Relaxed structures: GdCoGa2

In GdCoGa2, every Ga atom was replaced by Al or Sn. Each began in the structure of GdCoGa2, and the atoms and the lattice relaxed within its symmetry.

GdCoSn2 (Cmmm), held on the lattice of GdCoGa2, spin-polarized, relaxed in PBEsol (VASP):
{"group": "Cmmm", "cell": {"a": 4.06, "b": 17.559, "c": 3.944}, "sites": [["Co", "4j", 0, 0.0747, 0.5], ["Gd", "4i", 0, 0.3579, 0], ["Sn", "2a", 0, 0, 0], ["Sn", "2c", 0, 0.5, 0.5], ["Sn", "4j", 0, 0.2048, 0.5]]}
